Hexagonal Rh4Co5Ni from first principles

The starting structure is that of Co (P6_3/mmc), with 2/5 of the Co replaced by Rh and 1/10 of the Co replaced by Ni in one ordered arrangement.

The geometry is from PBEsol (VASP, 450 eV cutoff) under symmetry constraints. Single-point runs followed with r2SCAN (VASP). Values from the machine-learned potential PET-OMat-S follow a separate relaxation.

Computing times, on virtual CPUs of a shared Intel Xeon server
Method | k-points | One run
PBEsol (VASP) | 14×14×2 | not given
r2SCAN (VASP) | 14×14×2 | not given
PET-OMat-S | n/a | under 1 s on 1 CPU
PBEsol+DMFT (w2dynamics) | 14×14×2 | 16 min on 16 CPUs
One run is the wall time to compute the 10-atom cell from scratch, at fixed geometry with those k-points, plus any analysis of its bands, orbitals and charges, which differs between methods. DMFT's k-points and times are for primitive cells, which can have fewer atoms, and one run covers its bands and all the iterations of its loop.

The density of states is a broadened average over interpolated bands, and can be 20% or more from the value at the Fermi level itself. The spins were started parallel, and another order may lie lower. The k-mesh alone can make changes of about 3% in the density of states, so its trend here is hardly resolved.

The crystal is hexagonal (P-6m2). Its primitive cell in fractional coordinates:
a, b, c = 2.587, 2.587, 20.461 Å; α, β, γ = 90°, 90°, 120°
Co 0.3333 0.6667 0.9059
Co 0.3333 0.6667 0.0941
Co 0.6667 0.3333 0.4065
Co 0.3333 0.6667 0.5
Co 0.6667 0.3333 0.5935
Ni 0.6667 0.3333 0
Rh 0.6667 0.3333 0.195
Rh 0.3333 0.6667 0.3053
Rh 0.3333 0.6667 0.6947
Rh 0.6667 0.3333 0.805

At 0 K, PET-OMat-S finds no imaginary vibration at the zone centre. In PBEsol it is unstable against its elements.

Property | PBEsol | PET-OMat-S | r2SCAN
Formation energy (eV/atom) | 0.080 | 0.055 | n/a
Spin moment per atom (μB) | 1.00 | n/a | 1.25
Volume per atom (Å³) | 11.86 | 12.37 | n/a
Bulk modulus (GPa) | n/a | 200 | n/a
Density of states at E_F (states/eV per atom) | 1.28 | n/a | 0.96

It has no band gap in PBEsol, and the states at the Fermi level are mainly Co d and Rh d. Dynamical mean-field theory (PBEsol+DMFT in w2dynamics; U = 7.3 eV and J = 0.88 eV on Co d; U = 8.5 eV and J = 0.93 eV on Ni d; U = 4.5 eV and J = 0.67 eV on Rh d) describes the paramagnet at 600 K. Such results depend on U and J. The paramagnet is a Fermi liquid. It has a mass enhancement of 2.1 and unscreened d moments of up to 0.9 μB.